Crystal record: Cr4Mg (I4/m)

Cr4Mg was built from Cr4Al (I4/m) by replacing Al by Mg.

r2SCAN: meta-GGA DFT (our DFT code), gave the structure
HSEsol+SOC: hybrid DFT (our DFT code), relaxed for itself
PBEsol: plane-wave DFT (our DFT code), relaxed for itself
PET-OMat-S: machine-learned potential, relaxed for itself

Computing times, on virtual CPUs of a shared AMD EPYC server
Method | k-points | One run
r2SCAN (our DFT code) | 13×13×13 | 73 s on 1 CPU
PBEsol (our DFT code) | 13×13×13 | 49 s on 1 CPU
LAK (VASP) | 13×13×13 | not given
OFR2 (VASP) | 13×13×13 | not given
HSEsol+SOC (our DFT code) | 11×11×11 | 4.5 min on 16 CPUs
PET-OMat-S | n/a | under 1 s on 1 CPU
One run is the wall time to compute the 5-atom cell from scratch, at fixed geometry with those k-points, plus any analysis of its bands, orbitals and charges, which differs between methods.

r2SCAN: This metal's shear constants change too much with the k-mesh or smearing to give. The properties listed below are for a state with no moment on Cr. HSEsol+SOC tends to make a metal's bands too wide and its moments too large, so a GGA is often nearer to measurement. HSEsol is HSE06's screened hybrid on PBEsol in place of PBE. The density of states is a broadened average over interpolated bands, and can be 20% or more from the value at the Fermi level itself. A review of the runs doubts the formation energy from r2SCAN (our DFT code) and LAK (VASP), as the reference from which the result counts may be unsound.

The crystal is tetragonal (I4/m). Its primitive cell in extended XYZ format, in Å:
5
Lattice="-3.3102 3.3102 1.4233 3.3102 -3.3102 1.4233 3.3102 3.3102 -1.4233" pbc="T T T"
Mg 0 0 0
Cr 2.536 1.18 0
Cr 0.774 2.131 1.423
Cr 1.18 4.085 0
Cr 2.131 -0.774 1.423

At 0 K, PBEsol finds no imaginary vibration at the zone centre. In r2SCAN it is unstable against its elements.

Property | r2SCAN | HSEsol+SOC | PBEsol | PET-OMat-S
Formation energy (eV/atom) | 0.566 | n/a | 0.345 | 0.329
Volume per atom (Å³) | 12.48 | 11.98 | 12.28 | 12.68
Bulk modulus (GPa) | 187 | n/a | 189 | 149
Density of states at E_F (states/eV per atom) | 0.79 | 0.45 | 0.85 | n/a
Shear modulus (GPa) | n/a | n/a | 56 | 44
Debye temperature from elasticity (K) | n/a | n/a | 434 | 388
Highest phonon at Γ (cm⁻¹) | n/a | n/a | 388 | 368

It has no band gap in r2SCAN, and the states at the Fermi level are mainly Cr d. It has none in HSEsol+SOC either.